Magnetic moments of DyLaNi8B2 (P6/mmm)

The starting structure is that of LaYCo8B2 (P6/mmm), with Y replaced by Dy, and Co replaced by Ni.

Method
VASP relaxed the atoms and the lattice in PBE, with PBE PAW potentials (B, Ni_pv, La, Dy_3), a 520 eV cutoff, Gaussian smearing of 0.1 eV and 6×6×4 k-points along the computed cell's own vectors. The spins are collinear and spin–orbit coupling is left out, so no moment has an orbital part. An atom's moment is the part within a sphere round it, so the atoms' moments needn't add up to the cell's.

Computing times, on virtual CPUs of a shared Intel Xeon server
Method | k-points | Work | Runs | Total CPU time
PBE (VASP) | 6×6×4 | 1 cell of 12 atoms, relaxed | 6 | 14 h
A total includes any relaxation, mostly from another method's geometry, and further runs for band edges, spin states, other properties or references, whose cells and meshes can differ.

The 4f electrons of Dy are frozen in the core, as in Dy³⁺, so no computed moment includes theirs. By Hund's rules the free ion has 10 μB, from spin and orbit together, and a crystal's field can lower that. The PBE formation energy is against the pure elements, each relaxed by the same method, and has no fitted corrections. In a test on known compounds, such values lay typically 0.05 eV per atom from measured enthalpies, and over 0.18 in one case of ten. It doesn't show whether the crystal is stable against other compounds.

Structure
The crystal is hexagonal (P6/mmm). Its 12-atom cell in extended XYZ format, in Å:
12
Lattice="5.0136 0 0 -2.5068 4.3419 0 0 0 7.0037" pbc="T T T"
B 0 2.895 3.502
B 2.507 1.447 3.502
Ni 2.507 0 4.931
Ni -1.253 2.171 4.931
Ni 1.253 2.171 4.931
Ni 2.507 0 2.073
Ni -1.253 2.171 2.073
Ni 1.253 2.171 2.073
Ni 0 2.895 0
Ni 2.507 1.447 0
La 0 0 0
Dy 0 0 3.502

Spin moments in μB, without the 4f electrons of Dy, in the same order of atoms:
PBE: 0.00 0.00 0.00 0.00 0.00 0.00 0.00 0.00 0.00 0.00 0.00 0.00

Results
Net spin moment of the 12-atom cell, without the 4f electrons of Dy: PBE gives 0.00 μB
Formation energy: PBE gives −0.477 eV/atom
Volume: PBE gives 12.70 Å³ per atom

In PBE the state given has no atom with a moment of 0.1 μB or more, and no gap or one of under 0.1 eV. Its spins started with sizes of 1.5 μB on Ni. The crystal was first relaxed from a start with parallel spins, and two other patterns of signs were then tried at that geometry. Both ended with much the same moments as the first. An order that wasn't tried may lie lower. The relaxation kept the symmetry of the atoms and their starting spins. Any distortions of under 0.02 Å were then averaged out.